Monoclinic Hg2Zn8S2Te3Se5 from first principles

Hg2Zn8S2Te3Se5 was modelled from CdZn4SSe4 (I-4m2; itself made from CdZn4Se5 by substitution) by replacing Cd by Hg, then replacing 37.5% of the Se by Te in an ordered pattern.

How was it computed?
VASP relaxed the cell in r2SCAN, with PBE PAW potentials (S, Zn, Se, Te, Hg), a 450 eV cutoff, Gaussian smearing of 0.02 eV. That geometry also served for the hybrid HSE06 (VASP).

Computing times, on virtual CPUs of a shared Intel Xeon server
Method | k-points | One run
r2SCAN (VASP) | 4×4×4 | 5.9 min on 16 CPUs
HSE06 (VASP) | 2×2×2 | 10 min on 16 CPUs
One run is the wall time to compute the 20-atom cell from scratch, at fixed geometry with those k-points, plus any analysis of its bands, orbitals and charges, which differs between methods.

Spin-orbit coupling is left out of the properties listed below, though the crystal holds Hg and Te. The formation energy's elemental references include the S8 molecule. Optical values are for the mean permittivity over polarisations, from direct transitions, broadened by 0.1 eV or more, and lack excitons, local fields and phonons. They have a k-mesh of their own (6×6×6), which can leave them a few per cent off. For HSE06 they come from the transitions of r2SCAN, all moved by the difference between the direct gaps, which can jump by a few tenths of an eV where that gap changes its k-point or its bands. The onset of absorption is not the band gap. In tests on known crystals, it was typically 23% too low in PBEsol and 8% too low in r2SCAN, but 9% too high with the hybrid HSE06.

What does the calculation predict?
Property | r2SCAN | HSE06
Band gap (eV) | 0.99 | 1.49
Formation energy (eV/atom) | −0.642 | n/a
Volume per atom (Å³) | 24.95 | n/a
Onset of strong absorption (10 per μm), in eV | 2.15 | 2.57

In r2SCAN the gap is direct in this ordered cell; the valence edge is mainly Se p and Te p. PBEsol in the program VASP disagrees on the band gap, giving 0.51 eV. LDA in the program GPAW disagrees on the band gap, giving 0.55 eV.

What is known of its stability?
Its r2SCAN energy of mixing from HgZn4SSe4 and HgZn4STe4 in the I-4m2 structure is +13 meV/atom.

Where are the atoms?
data_Hg2Zn8S2Te3Se5
_symmetry_space_group_name_H-M 'C2'
_symmetry_Int_Tables_number 5
_cell_length_a 5.828
_cell_length_b 29.416
_cell_length_c 5.821
_cell_angle_alpha 90
_cell_angle_beta 90.19
_cell_angle_gamma 90
loop_
_atom_site_label
_atom_site_fract_x
_atom_site_fract_y
_atom_site_fract_z
S1 0 0.9989 0.5
S2 0 0.4994 0
Zn1 0.235 0.3567 0.2598
Zn2 0.2395 0.4574 0.7399
Zn3 0.2375 0.041 0.7593
Zn4 0.2499 0.1421 0.2277
Te1 0 0.5914 0.5
Se1 0 0.0913 0
Te2 0 0.1928 0.5
Se2 0 0.6912 0
Se3 0 0.8114 0.5
Se4 0 0.3095 0
Se5 0 0.4073 0.5
Te3 0 0.9066 0
Hg1 0.2354 0.753 0.2453